Relaxed structures: ScGaAl2N4

Biaxial strain was applied to ScGaAl2N4 in the (0001) plane. Positive strain is tensile. Indices refer to the conventional cell of the ordered crystal (R3m). The atoms and the rest of the lattice relaxed, so that the only stress is the imposed one.

ScGaAl2N4 (R3m), relaxed in r2SCAN (VASP):
{"group": "R3m", "cell": {"a": 3.193, "c": 31.697}, "sites": [["Al", "3a", 0, 0, 0.4965], ["Al", "3a", 0, 0, 0.7511], ["Ga", "3a", 0, 0, 0.0041], ["N", "3a", 0, 0, 0.0661], ["N", "3a", 0, 0, 0.3163], ["N", "3a", 0, 0, 0.5559], ["N", "3a", 0, 0, 0.8109], ["Sc", "3a", 0, 0, 0.2491]]}

ScGaAl2N4 (R3m), relaxed in PBEsol (Quantum ESPRESSO):
{"group": "R3m", "cell": {"a": 3.19, "c": 31.629}, "sites": [["Al", "3a", 0, 0, 0.2491], ["Al", "3a", 0, 0, 0.5032], ["Ga", "3a", 0, 0, 0.9963], ["N", "3a", 0, 0, 0.189], ["N", "3a", 0, 0, 0.4434], ["N", "3a", 0, 0, 0.684], ["N", "3a", 0, 0, 0.9342], ["Sc", "3a", 0, 0, 0.7508]]}

ScGaAl2N4 (R3m), relaxed in LDA (VASP):
{"group": "R3m", "cell": {"a": 3.166, "c": 31.422}, "sites": [["Al", "3a", 0, 0, 0.4967], ["Al", "3a", 0, 0, 0.7508], ["Ga", "3a", 0, 0, 0.0037], ["N", "3a", 0, 0, 0.0657], ["N", "3a", 0, 0, 0.3162], ["N", "3a", 0, 0, 0.5565], ["N", "3a", 0, 0, 0.8109], ["Sc", "3a", 0, 0, 0.2494]]}

ScGaAl2N4 (R3m), relaxed in SOGGA (VASP):
{"group": "R3m", "cell": {"a": 3.184, "c": 31.59}, "sites": [["Al", "3a", 0, 0, 0.4967], ["Al", "3a", 0, 0, 0.7509], ["Ga", "3a", 0, 0, 0.0038], ["N", "3a", 0, 0, 0.0657], ["N", "3a", 0, 0, 0.3162], ["N", "3a", 0, 0, 0.5564], ["N", "3a", 0, 0, 0.8109], ["Sc", "3a", 0, 0, 0.2493]]}

ScGaAl2N4 (R3m), +0.75% biaxial strain in the (0001) plane, relaxed in r2SCAN (VASP):
{"group": "R3m", "cell": {"a": 3.217, "c": 31.591}, "sites": [["Al", "3a", 0, 0, 0.4965], ["Al", "3a", 0, 0, 0.751], ["Ga", "3a", 0, 0, 0.0039], ["N", "3a", 0, 0, 0.0661], ["N", "3a", 0, 0, 0.3163], ["N", "3a", 0, 0, 0.5562], ["N", "3a", 0, 0, 0.811], ["Sc", "3a", 0, 0, 0.2489]]}

ScGaAl2N4 (R3m), +0.75% biaxial strain in the (0001) plane, relaxed in PBEsol (Quantum ESPRESSO):
{"group": "R3m", "cell": {"a": 3.214, "c": 31.514}, "sites": [["Al", "3a", 0, 0, 0.2492], ["Al", "3a", 0, 0, 0.5032], ["Ga", "3a", 0, 0, 0.9965], ["N", "3a", 0, 0, 0.1889], ["N", "3a", 0, 0, 0.4432], ["N", "3a", 0, 0, 0.684], ["N", "3a", 0, 0, 0.9341], ["Sc", "3a", 0, 0, 0.751]]}

ScGaAl2N4 (R3m), +0.75% biaxial strain in the (0001) plane, relaxed in LDA (VASP):
{"group": "R3m", "cell": {"a": 3.19, "c": 31.306}, "sites": [["Al", "3a", 0, 0, 0.2493], ["Al", "3a", 0, 0, 0.5033], ["Ga", "3a", 0, 0, 0.9964], ["N", "3a", 0, 0, 0.189], ["N", "3a", 0, 0, 0.4433], ["N", "3a", 0, 0, 0.6837], ["N", "3a", 0, 0, 0.9343], ["Sc", "3a", 0, 0, 0.7508]]}

ScGaAl2N4 (R3m), +0.75% biaxial strain in the (0001) plane, relaxed in SOGGA (VASP):
{"group": "R3m", "cell": {"a": 3.208, "c": 31.474}, "sites": [["Al", "3a", 0, 0, 0.4966], ["Al", "3a", 0, 0, 0.7508], ["Ga", "3a", 0, 0, 0.0037], ["N", "3a", 0, 0, 0.0658], ["N", "3a", 0, 0, 0.3163], ["N", "3a", 0, 0, 0.5567], ["N", "3a", 0, 0, 0.811], ["Sc", "3a", 0, 0, 0.2491]]}

ScGaAl2N4 (R3m), +1.5% biaxial strain in the (0001) plane, relaxed in r2SCAN (VASP):
{"group": "R3m", "cell": {"a": 3.241, "c": 31.485}, "sites": [["Al", "3a", 0, 0, 0.2491], ["Al", "3a", 0, 0, 0.5035], ["Ga", "3a", 0, 0, 0.9963], ["N", "3a", 0, 0, 0.1889], ["N", "3a", 0, 0, 0.4436], ["N", "3a", 0, 0, 0.6836], ["N", "3a", 0, 0, 0.9338], ["Sc", "3a", 0, 0, 0.7512]]}

ScGaAl2N4 (R3m), +1.5% biaxial strain in the (0001) plane, relaxed in PBEsol (Quantum ESPRESSO):
{"group": "R3m", "cell": {"a": 3.238, "c": 31.399}, "sites": [["Al", "3a", 0, 0, 0.2493], ["Al", "3a", 0, 0, 0.5032], ["Ga", "3a", 0, 0, 0.9966], ["N", "3a", 0, 0, 0.1887], ["N", "3a", 0, 0, 0.443], ["N", "3a", 0, 0, 0.6839], ["N", "3a", 0, 0, 0.9341], ["Sc", "3a", 0, 0, 0.7512]]}

ScGaAl2N4 (R3m), +1.5% biaxial strain in the (0001) plane, relaxed in LDA (VASP):
{"group": "R3m", "cell": {"a": 3.214, "c": 31.191}, "sites": [["Al", "3a", 0, 0, 0.4967], ["Al", "3a", 0, 0, 0.7506], ["Ga", "3a", 0, 0, 0.0034], ["N", "3a", 0, 0, 0.0658], ["N", "3a", 0, 0, 0.3164], ["N", "3a", 0, 0, 0.557], ["N", "3a", 0, 0, 0.8112], ["Sc", "3a", 0, 0, 0.249]]}

ScGaAl2N4 (R3m), +1.5% biaxial strain in the (0001) plane, relaxed in SOGGA (VASP):
{"group": "R3m", "cell": {"a": 3.232, "c": 31.357}, "sites": [["Al", "3a", 0, 0, 0.2493], ["Al", "3a", 0, 0, 0.5034], ["Ga", "3a", 0, 0, 0.9965], ["N", "3a", 0, 0, 0.1888], ["N", "3a", 0, 0, 0.4431], ["N", "3a", 0, 0, 0.6837], ["N", "3a", 0, 0, 0.9341], ["Sc", "3a", 0, 0, 0.7511]]}

ScGaAl2N4 (R3m), +2.25% biaxial strain in the (0001) plane, relaxed in r2SCAN (VASP):
{"group": "R3m", "cell": {"a": 3.265, "c": 31.379}, "sites": [["Al", "3a", 0, 0, 0.2492], ["Al", "3a", 0, 0, 0.5034], ["Ga", "3a", 0, 0, 0.9964], ["N", "3a", 0, 0, 0.1888], ["N", "3a", 0, 0, 0.4434], ["N", "3a", 0, 0, 0.6836], ["N", "3a", 0, 0, 0.9338], ["Sc", "3a", 0, 0, 0.7514]]}

ScGaAl2N4 (R3m), +2.25% biaxial strain in the (0001) plane, relaxed in PBEsol (Quantum ESPRESSO):
{"group": "R3m", "cell": {"a": 3.262, "c": 31.285}, "sites": [["Al", "3a", 0, 0, 0.2494], ["Al", "3a", 0, 0, 0.5032], ["Ga", "3a", 0, 0, 0.9968], ["N", "3a", 0, 0, 0.1886], ["N", "3a", 0, 0, 0.4427], ["N", "3a", 0, 0, 0.6839], ["N", "3a", 0, 0, 0.934], ["Sc", "3a", 0, 0, 0.7514]]}

ScGaAl2N4 (R3m), +2.25% biaxial strain in the (0001) plane, relaxed in LDA (VASP):
{"group": "R3m", "cell": {"a": 3.238, "c": 31.075}, "sites": [["Al", "3a", 0, 0, 0.4967], ["Al", "3a", 0, 0, 0.7505], ["Ga", "3a", 0, 0, 0.0032], ["N", "3a", 0, 0, 0.0659], ["N", "3a", 0, 0, 0.3164], ["N", "3a", 0, 0, 0.5572], ["N", "3a", 0, 0, 0.8113], ["Sc", "3a", 0, 0, 0.2489]]}

ScGaAl2N4 (R3m), +2.25% biaxial strain in the (0001) plane, relaxed in SOGGA (VASP):
{"group": "R3m", "cell": {"a": 3.256, "c": 31.241}, "sites": [["Al", "3a", 0, 0, 0.4966], ["Al", "3a", 0, 0, 0.7506], ["Ga", "3a", 0, 0, 0.0033], ["N", "3a", 0, 0, 0.066], ["N", "3a", 0, 0, 0.3163], ["N", "3a", 0, 0, 0.5572], ["N", "3a", 0, 0, 0.8113], ["Sc", "3a", 0, 0, 0.2487]]}

ScGaAl2N4 (R3m), +2.25% biaxial strain in the (0001) plane, other dimensions held, relaxed in r2SCAN (VASP):
{"group": "R3m", "cell": {"a": 3.265, "c": 31.697}, "sites": [["Al", "3a", 0, 0, 0.249], ["Al", "3a", 0, 0, 0.5034], ["Ga", "3a", 0, 0, 0.9963], ["N", "3a", 0, 0, 0.1889], ["N", "3a", 0, 0, 0.4435], ["N", "3a", 0, 0, 0.6837], ["N", "3a", 0, 0, 0.9338], ["Sc", "3a", 0, 0, 0.7513]]}

ScGaAl2N4 (R3m), +2.25% biaxial strain in the (0001) plane, other dimensions held, relaxed in PBEsol (Quantum ESPRESSO):
{"group": "R3m", "cell": {"a": 3.262, "c": 31.629}, "sites": [["Al", "3a", 0, 0, 0.2492], ["Al", "3a", 0, 0, 0.5031], ["Ga", "3a", 0, 0, 0.9966], ["N", "3a", 0, 0, 0.1887], ["N", "3a", 0, 0, 0.4429], ["N", "3a", 0, 0, 0.684], ["N", "3a", 0, 0, 0.9341], ["Sc", "3a", 0, 0, 0.7513]]}

ScGaAl2N4 (R3m), +2.25% biaxial strain in the (0001) plane, other dimensions held, relaxed in LDA (VASP):
{"group": "R3m", "cell": {"a": 3.238, "c": 31.422}, "sites": [["Al", "3a", 0, 0, 0.4968], ["Al", "3a", 0, 0, 0.7507], ["Ga", "3a", 0, 0, 0.0034], ["N", "3a", 0, 0, 0.0658], ["N", "3a", 0, 0, 0.3163], ["N", "3a", 0, 0, 0.557], ["N", "3a", 0, 0, 0.8112], ["Sc", "3a", 0, 0, 0.249]]}

ScGaAl2N4 (R3m), +2.25% biaxial strain in the (0001) plane, other dimensions held, relaxed in SOGGA (VASP):
{"group": "R3m", "cell": {"a": 3.256, "c": 31.59}, "sites": [["Al", "3a", 0, 0, 0.4967], ["Al", "3a", 0, 0, 0.7507], ["Ga", "3a", 0, 0, 0.0035], ["N", "3a", 0, 0, 0.0659], ["N", "3a", 0, 0, 0.3162], ["N", "3a", 0, 0, 0.557], ["N", "3a", 0, 0, 0.8112], ["Sc", "3a", 0, 0, 0.2488]]}
